Relaxed structures: ZrNbV4

A uniaxial stress strained ZrNbV4 along [111]. Positive strain is tensile. The atoms and the rest of the lattice relaxed, so that the only stress is the imposed one.

ZrNbV4 (F-43m), relaxed in optPBE-vdW (VASP):
{"group": "F-43m", "cell": {"a": 7.253}, "sites": [["Nb", "4c", 0.25, 0.25, 0.25], ["V", "16e", 0.1252, 0.1252, 0.6252], ["Zr", "4a", 0, 0, 0]]}

ZrNbV4 (F-43m), relaxed in HSE06 (our DFT code):
{"group": "F-43m", "cell": {"a": 7.184}, "sites": [["Nb", "4c", 0.25, 0.25, 0.25], ["V", "16e", 0.1259, 0.1259, 0.6259], ["Zr", "4a", 0, 0, 0]]}

ZrNbV4 (F-43m), relaxed in optB88-vdW (CP2K):
{"group": "F-43m", "cell": {"a": 7.223}, "sites": [["Nb", "4c", 0.25, 0.25, 0.25], ["V", "16e", 0.1251, 0.1251, 0.6251], ["Zr", "4a", 0, 0, 0]]}

ZrNbV4 (F-43m), -1% uniaxial strain along [111], relaxed in r2SCAN (our DFT code):
{"group": "R3m", "cell": {"a": 5.136, "c": 12.39}, "sites": [["Nb", "3a", 0, 0, 0.7496], ["V", "3a", 0, 0, 0.3747], ["V", "9b", 0.0005, 0.5003, 0.8752], ["Zr", "3a", 0, 0, 0]]}

ZrNbV4 (F-43m), -1% uniaxial strain along [111], relaxed in PBEsol (our DFT code):
{"group": "R3m", "cell": {"a": 5.086, "c": 12.277}, "sites": [["Nb", "3a", 0, 0, 0.7497], ["V", "3a", 0, 0, 0.3749], ["V", "9b", 0.0002, 0.5001, 0.8752], ["Zr", "3a", 0, 0, 0]]}

ZrNbV4 (F-43m), -1% uniaxial strain along [111], relaxed in HSE06 (our DFT code):
{"group": "R3m", "cell": {"a": 5.111, "c": 12.318}, "sites": [["Nb", "3a", 0, 0, 0.7493], ["V", "3a", 0, 0, 0.374], ["V", "9b", 0.0021, 0.501, 0.8755], ["Zr", "3a", 0, 0, 0.0001]]}

ZrNbV4 (F-43m), -0.5% uniaxial strain along [111], relaxed in r2SCAN (our DFT code):
{"group": "R3m", "cell": {"a": 5.122, "c": 12.452}, "sites": [["Nb", "3a", 0, 0, 0.7498], ["V", "3a", 0, 0, 0.3747], ["V", "9b", 0.0006, 0.5003, 0.8752], ["Zr", "3a", 0, 0, 0]]}

ZrNbV4 (F-43m), -0.5% uniaxial strain along [111], relaxed in PBEsol (our DFT code):
{"group": "R3m", "cell": {"a": 5.074, "c": 12.339}, "sites": [["Nb", "3a", 0, 0, 0.2502], ["V", "3a", 0, 0, 0.6251], ["V", "9b", 0.1668, 0.3336, 0.4582], ["Zr", "3a", 0, 0, 0]]}

ZrNbV4 (F-43m), -0.5% uniaxial strain along [111], relaxed in HSE06 (our DFT code):
{"group": "R3m", "cell": {"a": 5.096, "c": 12.381}, "sites": [["Nb", "3a", 0, 0, 0.7496], ["V", "3a", 0, 0, 0.374], ["V", "9b", 0.0023, 0.5011, 0.8754], ["Zr", "3a", 0, 0, 0]]}

ZrNbV4 (F-43m), +0.5% uniaxial strain along [111], relaxed in r2SCAN (our DFT code):
{"group": "R3m", "cell": {"a": 5.096, "c": 12.578}, "sites": [["Nb", "3a", 0, 0, 0.7502], ["V", "3a", 0, 0, 0.3747], ["V", "9b", 0.0008, 0.5004, 0.875], ["Zr", "3a", 0, 0, 0]]}

ZrNbV4 (F-43m), +0.5% uniaxial strain along [111], relaxed in PBEsol (our DFT code):
{"group": "R3m", "cell": {"a": 5.051, "c": 12.463}, "sites": [["Nb", "3a", 0, 0, 0.2498], ["V", "3a", 0, 0, 0.6251], ["V", "9b", 0.1669, 0.3337, 0.4584], ["Zr", "3a", 0, 0, 0]]}

ZrNbV4 (F-43m), +0.5% uniaxial strain along [111], relaxed in HSE06 (our DFT code):
{"group": "R3m", "cell": {"a": 5.065, "c": 12.505}, "sites": [["Nb", "3a", 0, 0, 0.7504], ["V", "3a", 0, 0, 0.3741], ["V", "9b", 0.0025, 0.5013, 0.8752], ["Zr", "3a", 0, 0, 0]]}

ZrNbV4 (F-43m), +1% uniaxial strain along [111], relaxed in r2SCAN (our DFT code):
{"group": "R3m", "cell": {"a": 5.084, "c": 12.64}, "sites": [["Nb", "3a", 0, 0, 0.7504], ["V", "3a", 0, 0, 0.3747], ["V", "9b", 0.0009, 0.5004, 0.8749], ["Zr", "3a", 0, 0, 0]]}

ZrNbV4 (F-43m), +1% uniaxial strain along [111], relaxed in PBEsol (our DFT code):
{"group": "R3m", "cell": {"a": 5.04, "c": 12.525}, "sites": [["Nb", "3a", 0, 0, 0.2496], ["V", "3a", 0, 0, 0.6251], ["V", "9b", 0.1669, 0.3338, 0.4584], ["Zr", "3a", 0, 0, 0]]}

ZrNbV4 (F-43m), +1% uniaxial strain along [111], relaxed in optPBE-vdW (VASP):
{"group": "R3m", "cell": {"a": 5.105, "c": 12.689}, "sites": [["Nb", "3a", 0, 0, 0.7504], ["V", "3a", 0, 0, 0.3748], ["V", "9b", 0.0006, 0.5003, 0.8749], ["Zr", "3a", 0, 0, 0]]}

ZrNbV4 (F-43m), +1% uniaxial strain along [111], relaxed in HSE06 (our DFT code):
{"group": "R3m", "cell": {"a": 5.051, "c": 12.567}, "sites": [["Nb", "3a", 0, 0, 0.2494], ["V", "3a", 0, 0, 0.6259], ["V", "9b", 0.1679, 0.3359, 0.4582], ["Zr", "3a", 0, 0, 0]]}

ZrNbV4 (F-43m), +1% uniaxial strain along [111], relaxed in optB88-vdW (CP2K):
{"group": "R3m", "cell": {"a": 5.085, "c": 12.636}, "sites": [["Nb", "3a", 0, 0, 0.2496], ["V", "3a", 0, 0, 0.6252], ["V", "9b", 0.1669, 0.3338, 0.4584], ["Zr", "3a", 0, 0, 0.9999]]}

ZrNbV4 (F-43m), +1% uniaxial strain along [111], other dimensions held, relaxed in r2SCAN (our DFT code):
{"group": "R3m", "cell": {"a": 5.109, "c": 12.64}, "sites": [["Nb", "3a", 0, 0, 0.7503], ["V", "3a", 0, 0, 0.3747], ["V", "9b", 0.0009, 0.5004, 0.875], ["Zr", "3a", 0, 0, 0]]}

ZrNbV4 (F-43m), +1% uniaxial strain along [111], other dimensions held, relaxed in PBEsol (our DFT code):
{"group": "R3m", "cell": {"a": 5.063, "c": 12.525}, "sites": [["Nb", "3a", 0, 0, 0.7503], ["V", "3a", 0, 0, 0.3749], ["V", "9b", 0.0005, 0.5002, 0.875], ["Zr", "3a", 0, 0, 0]]}

ZrNbV4 (F-43m), +1% uniaxial strain along [111], other dimensions held, relaxed in HSE06 (our DFT code):
{"group": "R3m", "cell": {"a": 5.08, "c": 12.567}, "sites": [["Nb", "3a", 0, 0, 0.2495], ["V", "3a", 0, 0, 0.626], ["V", "9b", 0.1681, 0.3362, 0.4581], ["Zr", "3a", 0, 0, 0]]}
